Relaxed structures: Au4PbSiP4

In Au4PbSiP4, every Au atom was replaced by In or Hg. Each began in the structure of Au4PbSiP4, and the atoms and the lattice relaxed within its symmetry.

Au4PbSiP4 (Amm2), unstable to distortion according to a learned potential, relaxed in PBEsol (VASP):
{"group": "Amm2", "cell": {"a": 10.91, "b": 3.183, "c": 11.413}, "sites": [["Au", "2a", 0, 0, 0.7859], ["Au", "2b", 0.5, 0, 0.2341], ["Au", "4c", 0.2962, 0, 0.9948], ["P", "4c", 0.2115, 0, 0.8038], ["P", "4c", 0.2923, 0, 0.2001], ["Pb", "2a", 0, 0, 0.5316], ["Si", "2b", 0.5, 0, 0.4512]]}

Hg4PbSiP4 (Amm2), held on the lattice of Au4PbSiP4, relaxed in PBEsol (VASP):
{"group": "Amm2", "cell": {"a": 10.91, "b": 3.183, "c": 11.412}, "sites": [["Hg", "2a", 0, 0, 0.5171], ["Hg", "2b", 0.5, 0, 0.4383], ["Hg", "4c", 0.2473, 0, 0.0256], ["P", "4c", 0.2216, 0, 0.8078], ["P", "4c", 0.3436, 0, 0.2276], ["Pb", "2a", 0, 0, 0.2541], ["Si", "2b", 0.5, 0, 0.6685]]}
